Relaxed structures: MnFePd3Ni3

One point defect at a time was put into MnFePd3Ni3: Mn vacancy; Ni vacancy (next to 4 Fe, 4 Ni and 4 Pd). The perfect cell has 32 atoms. Its lattice was held, and the atoms relaxed.

A neutral Mn vacancy in MnFePd3Ni3 (P-4m2), 32-atom cell, spin-polarized, relaxed in PBEsol (VASP):
{"group": "I-4m2", "cell": {"a": 7.358, "c": 14.808}, "sites": [["Fe", "2c", 0, 0.5, 0.25], ["Fe", "2d", 0, 0.5, 0.75], ["Fe", "4e", 0, 0, 0.251], ["Mn", "2b", 0, 0, 0.5], ["Mn", "4f", 0, 0.5, 0.001], ["Ni", "8h", 0.2497, 0.2503, 0.75], ["Ni", "8i", 0, 0.2512, 0.3677], ["Ni", "8i", 0, 0.2512, 0.8653], ["Pd", "8g", 0.2423, 0.2423, 0], ["Pd", "8i", 0, 0.2468, 0.1319], ["Pd", "8i", 0, 0.2501, 0.6299]]}

A neutral Ni vacancy (next to 4 Fe, 4 Ni and 4 Pd) in MnFePd3Ni3 (P-4m2), 32-atom cell, spin-polarized, relaxed in PBEsol (VASP):
{"group": "I-4m2", "cell": {"a": 7.358, "c": 14.808}, "sites": [["Fe", "8g", 0.2486, 0.2486, 0.5], ["Mn", "8h", 0.2492, 0.2508, 0.25], ["Ni", "2b", 0, 0, 0.5], ["Ni", "4f", 0, 0.5, 0.5], ["Ni", "8i", 0, 0.2512, 0.8841], ["Ni", "8i", 0, 0.2525, 0.383], ["Pd", "2c", 0, 0.5, 0.25], ["Pd", "2d", 0, 0.5, 0.75], ["Pd", "4e", 0, 0, 0.2486], ["Pd", "8i", 0, 0.2425, 0.1148], ["Pd", "8i", 0, 0.249, 0.619]]}
